Relaxed structures: Mg2VO3

In Mg2VO3, every V atom was replaced by Nb or Ta. Each began in the structure of Mg2VO3, and the atoms and the lattice relaxed within its symmetry.

Mg2NbO3 (C2/m), unstable to distortion according to a learned potential, relaxed in HSE06:
{"group": "C2/m", "cell": {"a": 5.21, "b": 9.486, "c": 2.871, "beta": 123.42}, "sites": [["Mg", "4g", 0, 0.3347, 0], ["Nb", "2a", 0, 0, 0], ["O", "2d", 0, 0.5, 0.5], ["O", "4h", 0, 0.1844, 0.5]]}

Mg2TaO3 (C2/m), unstable to distortion according to a learned potential, relaxed in HSE06:
{"group": "C2/m", "cell": {"a": 5.199, "b": 9.531, "c": 2.861, "beta": 123.35}, "sites": [["Mg", "4g", 0, 0.3356, 0], ["O", "2d", 0, 0.5, 0.5], ["O", "4h", 0, 0.1852, 0.5], ["Ta", "2a", 0, 0, 0]]}

Mg2NbO3 (Immm), held on the lattice of Mg2VO3, relaxed in r2SCAN:
{"group": "Immm", "cell": {"a": 2.96, "b": 4.251, "c": 9.061}, "sites": [["Mg", "4i", 0, 0, 0.3349], ["Nb", "2a", 0, 0, 0], ["O", "2d", 0, 0.5, 0], ["O", "4j", 0, 0.5, 0.3134]]}

Mg2NbO3 (Immm), held on the lattice of Mg2VO3, relaxed in PBEsol:
{"group": "Immm", "cell": {"a": 2.927, "b": 4.223, "c": 9.073}, "sites": [["Mg", "4i", 0, 0, 0.3352], ["Nb", "2a", 0, 0, 0], ["O", "2d", 0, 0.5, 0], ["O", "4j", 0, 0.5, 0.3151]]}

Mg2NbO3 (Immm), held on the lattice of Mg2VO3, relaxed in HSE06:
{"group": "Immm", "cell": {"a": 2.966, "b": 4.251, "c": 9.043}, "sites": [["Mg", "4i", 0, 0, 0.3346], ["Nb", "2a", 0, 0, 0], ["O", "2d", 0, 0.5, 0], ["O", "4j", 0, 0.5, 0.3143]]}
